Relaxed structures: Ni3AgCuIn

In Ni3AgCuIn at 2.5 GPa, every Ni atom was replaced by Pd or Au. Each began in the structure of Ni3AgCuIn, and the atoms and the lattice relaxed at 2.5 GPa within its symmetry.

Pd3AgCuIn (P-6m2), at 2.5 GPa, relaxed in PBEsol (Quantum ESPRESSO):
{"group": "P-6m2", "cell": {"a": 4.401, "c": 5.421}, "sites": [["Ag", "1d", "1/3", "2/3", 0.5], ["Cu", "1f", "2/3", "1/3", 0.5], ["In", "1e", "2/3", "1/3", 0], ["Pd", "1c", "1/3", "2/3", 0], ["Pd", "2g", 0, 0, 0.2543]]}

Au3AgCuIn (P-6m2), at 2.5 GPa, relaxed in PBEsol (Quantum ESPRESSO):
{"group": "P-6m2", "cell": {"a": 4.543, "c": 5.553}, "sites": [["Ag", "1d", "1/3", "2/3", 0.5], ["Au", "1c", "1/3", "2/3", 0], ["Au", "2g", 0, 0, 0.2576], ["Cu", "1f", "2/3", "1/3", 0.5], ["In", "1e", "2/3", "1/3", 0]]}
